Relaxed structures: GaTe

The amount of Si in a sheet of GaTe was varied, by putting it in place of one Ga atom (site 2 of 3) in cells of 36, 24 and 12 atoms. In each cell the atoms and the in-plane lattice relaxed.

A sheet of GaTe, relaxed in PBEsol (GPAW):
12
Lattice="11.9036 -0.0019 0 -0.6935 4.0056 0 0 0 18.4407" pbc="T T F"
Te 4.958 2.921 6.493
Te 1.729 0.299 7.256
Te 8.863 1.534 7.369
Ga 4.274 0.74 7.861
Ga 6.994 3.274 8.147
Ga 0.809 2.203 8.894
Ga 10.401 1.801 9.547
Ga 4.216 0.73 10.293
Ga 6.936 3.264 10.579
Te 2.347 2.469 11.072
Te 9.481 3.704 11.184
Te 6.252 1.082 11.948

Si substituting for Ga (site 2 of 3) in a sheet of GaTe, 5.56% Si, relaxed in PBEsol (GPAW):
36
Lattice="2.113 -12.2047 0 10.3973 8.0853 0 0 0 18.4407" pbc="T T F"
Te 6.296 -5.17 6.461
Te 5.6 -1.15 6.461
Te 4.886 2.941 6.499
Te 3.095 -7.824 7.29
Te 2.389 -3.777 7.296
Te 9.536 -2.539 7.337
Te 1.693 0.272 7.29
Te 8.74 1.492 7.417
Te 8.028 5.601 7.417
Ga 5.655 -7.374 7.824
Ga 4.256 0.709 7.824
Ga 4.947 -3.334 7.853
Ga 8.315 -4.784 8.127
Ga 7.632 -0.836 8.127
Ga 6.908 3.291 8.174
Ga 2.953 -9.964 8.901
Ga 2.199 -5.89 8.931
Ga 1.5 -1.85 8.931
Ga 11.043 -2.278 9.538
Ga 10.283 1.751 9.569
Ga 9.569 5.876 9.569
Ga 5.622 -7.38 10.258
Ga 4.913 -3.34 10.297
Ga 4.222 0.704 10.258
Ga 8.246 -4.761 10.561
Ga 7.575 -0.881 10.561
Si 6.739 3.262 10.636
Te 4.527 -9.692 11.046
Te 3.771 -5.633 11.077
Te 3.067 -1.564 11.077
Te 9.22 3.691 11.148
Te 10.801 -4.385 11.18
Te 10.107 -0.376 11.18
Te 7.667 -6.975 11.903
Te 6.285 1.01 11.903
Te 6.899 -2.996 12.013

Si substituting for Ga (site 2 of 3) in a sheet of GaTe, 8.33% Si, relaxed in PBEsol (GPAW):
24
Lattice="11.7964 -0.067 0 -1.4183 8.1961 0 0 0 18.4407" pbc="T T F"
Te 4.164 7.048 6.442
Te 4.892 2.962 6.504
Te 1.664 0.285 7.338
Te 0.988 4.392 7.292
Te 8.755 1.518 7.41
Te 8.039 5.611 7.409
Ga 4.245 0.722 7.83
Ga 3.549 4.848 7.829
Ga 6.175 7.403 8.099
Ga 6.91 3.305 8.169
Ga 0.819 2.28 8.928
Ga 0.111 6.32 8.93
Ga 10.307 1.775 9.568
Ga 9.587 5.894 9.567
Ga 4.159 0.706 10.268
Ga 3.469 4.837 10.263
Ga 6.165 7.404 10.521
Si 6.767 3.28 10.631
Te 2.381 2.539 11.074
Te 1.65 6.601 11.091
Te 9.244 3.713 11.154
Te 8.691 7.838 11.185
Te 6.259 1.046 11.893
Te 5.544 5.222 11.893

Si substituting for Ga (site 2 of 3) in a sheet of GaTe, 16.7% Si, relaxed in PBEsol (GPAW):
12
Lattice="11.7535 -0.0671 0 -0.7066 4.0816 0 0 0 18.4407" pbc="T T F"
Te 4.858 2.943 6.482
Te 8.798 1.523 7.32
Te 1.661 0.288 7.366
Ga 4.239 0.734 7.847
Ga 6.954 3.306 8.071
Ga 0.812 2.242 8.991
Ga 10.228 1.771 9.557
Ga 4.158 0.72 10.28
Si 6.732 3.267 10.539
Te 2.378 2.514 11.141
Te 9.194 3.694 11.134
Te 6.268 1.085 11.916
